Relaxed structures: MgSe2

One point defect at a time was put into MgSe2: Mg vacancy; Se-on-Mg antisite; Mg interstitial. The perfect cell has 24 atoms. Its lattice was held, and the atoms relaxed.

MgSe2 (Pnnm), relaxed in r2SCAN+D3(BJ):
{"group": "Pnnm", "cell": {"a": 5.223, "b": 6.451, "c": 4.05}, "sites": [["Mg", "2a", 0, 0, 0], ["Se", "4g", 0.1818, 0.6102, 0]]}

A neutral Mg vacancy in MgSe2 (Pnnm), 24-atom cell, spin-polarized, relaxed in r2SCAN:
{"group": "C2/m", "cell": {"a": 10.502, "b": 16.357, "c": 8.347, "beta": 128.98}, "sites": [["Mg", "2b", 0, 0.5, 0], ["Mg", "4g", 0, 0.2436, 0], ["Mg", "4h", 0, 0.1255, 0.5], ["Mg", "4h", 0, 0.3779, 0.5], ["Se", "4i", 0.218, 0, 0.6113], ["Se", "4i", 0.221, 0.5, 0.6163], ["Se", "8j", 0.1051, 0.1218, 0.8894], ["Se", "8j", 0.108, 0.3726, 0.8952], ["Se", "8j", 0.2136, 0.2505, 0.6089]]}

A neutral Mg vacancy in MgSe2 (Pnnm), 24-atom cell, spin-polarized, relaxed in PBEsol:
{"group": "C2/m", "cell": {"a": 10.412, "b": 16.317, "c": 8.284, "beta": 128.94}, "sites": [["Mg", "2b", 0, 0.5, 0], ["Mg", "4g", 0, 0.2415, 0], ["Mg", "4h", 0, 0.1256, 0.5], ["Mg", "4h", 0, 0.3804, 0.5], ["Se", "4i", 0.2169, 0, 0.6111], ["Se", "4i", 0.2301, 0.5, 0.6275], ["Se", "8j", 0.1034, 0.1168, 0.8914], ["Se", "8j", 0.1069, 0.3717, 0.8956], ["Se", "8j", 0.2118, 0.2515, 0.6086]]}

A neutral Mg vacancy in MgSe2 (Pnnm), 24-atom cell, spin-polarized, relaxed in r2SCAN+D3(BJ):
{"group": "C2/m", "cell": {"a": 10.446, "b": 16.202, "c": 8.3, "beta": 129.0}, "sites": [["Mg", "2b", 0, 0.5, 0], ["Mg", "4g", 0, 0.2429, 0], ["Mg", "4h", 0, 0.1253, 0.5], ["Mg", "4h", 0, 0.3786, 0.5], ["Se", "4i", 0.2183, 0, 0.6114], ["Se", "4i", 0.2248, 0.5, 0.6216], ["Se", "8j", 0.1045, 0.1199, 0.8896], ["Se", "8j", 0.1076, 0.3724, 0.8945], ["Se", "8j", 0.2137, 0.2508, 0.6096]]}

A neutral Se-on-Mg antisite in MgSe2 (Pnnm), 24-atom cell, relaxed in r2SCAN:
{"group": "P-1", "cell": {"a": 8.347, "b": 8.347, "c": 9.719, "alpha": 109.87, "beta": 109.87, "gamma": 102.04}, "sites": [["Mg", "1e", 0.5, 0.5, 0], ["Mg", "2i", 0.1319, 0.6231, 0.2669], ["Mg", "2i", 0.269, 0.2642, 0.517], ["Mg", "2i", 0.3687, 0.8793, 0.7554], ["Se", "1a", 0, 0, 0], ["Se", "2i", 0.0714, 0.9731, 0.744], ["Se", "2i", 0.1002, 0.7177, 0.9967], ["Se", "2i", 0.1526, 0.2651, 0.7478], ["Se", "2i", 0.1574, 0.5442, 0.5193], ["Se", "2i", 0.3535, 0.9651, 0.4993], ["Se", "2i", 0.3974, 0.5086, 0.2306], ["Se", "2i", 0.398, 0.7871, 0.0053], ["Se", "2i", 0.4108, 0.2764, 0.3145]]}

A neutral Se-on-Mg antisite in MgSe2 (Pnnm), 24-atom cell, relaxed in PBEsol:
{"group": "P-1", "cell": {"a": 8.284, "b": 8.284, "c": 9.678, "alpha": 109.76, "beta": 109.76, "gamma": 102.12}, "sites": [["Mg", "1e", 0.5, 0.5, 0], ["Mg", "2i", 0.1301, 0.6222, 0.2675], ["Mg", "2i", 0.2709, 0.2651, 0.5195], ["Mg", "2i", 0.3677, 0.8827, 0.7579], ["Se", "1a", 0, 0, 0], ["Se", "2i", 0.0675, 0.9706, 0.7429], ["Se", "2i", 0.0959, 0.7163, 0.9966], ["Se", "2i", 0.154, 0.2661, 0.748], ["Se", "2i", 0.1606, 0.546, 0.522], ["Se", "2i", 0.3524, 0.9638, 0.5001], ["Se", "2i", 0.3941, 0.5067, 0.2283], ["Se", "2i", 0.3978, 0.7856, 0.0048], ["Se", "2i", 0.4114, 0.2744, 0.3149]]}

A neutral Se-on-Mg antisite in MgSe2 (Pnnm), 24-atom cell, relaxed in r2SCAN+D3(BJ):
{"group": "P-1", "cell": {"a": 8.3, "b": 8.3, "c": 9.639, "alpha": 109.94, "beta": 109.94, "gamma": 102.01}, "sites": [["Mg", "1e", 0.5, 0.5, 0], ["Mg", "2i", 0.1313, 0.6228, 0.2664], ["Mg", "2i", 0.2693, 0.2645, 0.5178], ["Mg", "2i", 0.3687, 0.8801, 0.7556], ["Se", "1a", 0, 0, 0], ["Se", "2i", 0.0713, 0.9721, 0.7431], ["Se", "2i", 0.0999, 0.7175, 0.9972], ["Se", "2i", 0.1525, 0.2655, 0.7476], ["Se", "2i", 0.1579, 0.5441, 0.5196], ["Se", "2i", 0.353, 0.9653, 0.4991], ["Se", "2i", 0.3955, 0.5074, 0.2293], ["Se", "2i", 0.3987, 0.7865, 0.0053], ["Se", "2i", 0.4104, 0.2753, 0.3144]]}

A neutral Mg interstitial in MgSe2 (Pnnm), 24-atom cell, relaxed in r2SCAN:
25
Lattice="-5.2508 6.4891 0 -5.2508 -6.4891 0 5.2508 0 8.1787" pbc="T T T"
Mg -10.403 -0.086 0.04
Mg -5.37 0.052 0.041
Mg -2.981 -3.307 2.045
Se -3.607 -0.706 2.045
Se -1.664 0.672 2.045
Se -6.722 1.12 2.045
Mg -5.26 3.226 2.045
Mg -2.288 3.273 2.045
Se -3.801 5.334 2.045
Mg 0.098 -0.086 4.049
Mg -5.37 0.052 4.049
Se -4.328 -4.002 4.124
Se -0.943 3.967 4.126
Se -0.947 -2.514 4.361
Se -4.325 2.479 4.362
Mg -2.636 -3.262 6.133
Se -3.592 -0.725 6.077
Se -1.68 0.691 6.078
Mg -2.636 3.227 6.135
Se -1.68 -5.798 6.19
Se 1.659 -0.725 6.191
Se 0.926 2.479 7.906
Se -0.947 3.975 7.907
Se 0.922 -4.002 8.144
Se -0.943 -2.522 8.142

A neutral Mg interstitial in MgSe2 (Pnnm), 24-atom cell, relaxed in PBEsol:
25
Lattice="-5.2062 6.4434 0 -5.2062 -6.4434 0 5.2062 0 8.1584" pbc="T T T"
Mg -10.286 -0.083 0.038
Mg -5.352 0.049 0.038
Mg -2.956 -3.226 2.04
Se -3.613 -0.67 2.04
Se -1.614 0.635 2.04
Se -6.706 1.112 2.04
Mg -5.217 3.205 2.04
Mg -2.271 3.192 2.04
Se -3.727 5.297 2.04
Mg 0.126 -0.083 4.041
Mg -5.352 0.049 4.041
Se -4.274 -3.971 4.118
Se -0.952 3.937 4.118
Se -0.942 -2.48 4.352
Se -4.284 2.445 4.351
Se -3.575 -0.724 6.044
Se -1.651 0.689 6.043
Mg -2.613 -3.239 6.119
Mg -2.613 3.204 6.119
Se -1.651 -5.754 6.194
Se 1.631 -0.724 6.194
Se 0.922 2.445 7.887
Se -0.942 3.963 7.886
Se 0.932 -3.971 8.12
Se -0.952 -2.506 8.12

A neutral Mg interstitial in MgSe2 (Pnnm), 24-atom cell, relaxed in r2SCAN+D3(BJ):
25
Lattice="-5.2231 6.4508 0 -5.2231 -6.4508 0 5.2231 0 8.1009" pbc="T T T"
Mg -10.342 -0.081 0.041
Mg -5.347 0.047 0.04
Mg -2.955 -3.272 2.025
Se -3.594 -0.701 2.025
Se -1.65 0.667 2.025
Se -6.698 1.111 2.025
Mg -5.234 3.209 2.025
Mg -2.289 3.238 2.025
Se -3.768 5.306 2.025
Mg 0.104 -0.081 4.01
Mg -5.347 0.047 4.01
Se -4.303 -3.981 4.085
Se -0.941 3.947 4.085
Se -0.942 -2.491 4.321
Se -4.3 2.456 4.32
Se -3.574 -0.726 6.015
Se -1.669 0.691 6.014
Se -1.669 -5.76 6.137
Mg -2.622 -3.243 6.076
Se 1.649 -0.726 6.136
Mg -2.622 3.208 6.076
Se 0.923 2.456 7.832
Se -0.942 3.96 7.831
Se 0.92 -3.981 8.066
Se -0.941 -2.504 8.066
